Monoclinic HfTi2PtSe8 from first principles

This crystal was built from ZrTi2PtSe8 (P2/m; itself made from PtSe2 by substitution) by replacing Zr by Hf.

Structure relaxed by r2SCAN+rVV10 in the program VASP. Also run on that structure: the hybrid HSE06 (VASP) and OFR2 (VASP). Relaxed separately: rev-vdW-DF2 (VASP).

Computing times, on virtual CPUs of a shared Intel Xeon server
Method | k-points | One run
r2SCAN+rVV10 (VASP) | 5×8×3 | 3.9 min on 8 CPUs
rev-vdW-DF2 (VASP) | 5×8×3 | 2.6 min on 8 CPUs
OFR2 (VASP) | 5×8×3 | 4.3 min on 2 CPUs
HSE06 (VASP) | 6×8×4 | 55 min on 16 CPUs
One run is the wall time to compute the 12-atom cell from scratch, at fixed geometry with those k-points, plus any analysis of its bands, orbitals and charges, which differs between methods. HSE06 (VASP) takes its exact exchange from every second k-point along each axis.

A machine-learned potential finds that this structure, once disturbed, distorts and gains at least 16 meV per atom. Spin-orbit coupling is left out of the properties listed below, though the crystal holds Pt. OFR2 is an orbital-free form of r2SCAN, made for metals, which takes the density's Laplacian in place of the kinetic energy density. OFR2 typically makes a semiconductor's gap 1.0 eV too narrow. The density of states is a broadened average over interpolated bands, and can be 20% or more from the value at the Fermi level itself.

Method | Band gap (eV) | Formation energy (eV/atom) | Volume per atom (Å³) | Density of states within 0.4 eV of E_F (states/eV per atom)
r2SCAN+rVV10 | 0.05 | −1.108 | 22.93 | n/a
HSE06 | 0.42 | n/a | n/a | n/a
rev-vdW-DF2 | 0.00 | −0.955 | 22.37 | 0.37
OFR2 | 0.00 | n/a | n/a | 0.29

The r2SCAN+rVV10 gap is so narrow that the bands may be crossed or inverted. The tight-binding model GFN1-xTB has no result, as it failed a test of convergence.

Monoclinic, P2/m (No. 10), with a = 6.248 Å, b = 3.648 Å, c = 12.076 Å, β = 90.5°
Ti 1a (0, 0, 0), 1h (1/2, 1/2, 1/2)
Se 2m (0.330, 0, 0.3772), 2n (0.159, 1/2, 0.1260), 2m (0.676, 0, 0.1308), 2n (0.161, 1/2, 0.6187)
Hf 1e (1/2, 1/2, 0)
Pt 1c (0, 0, 1/2)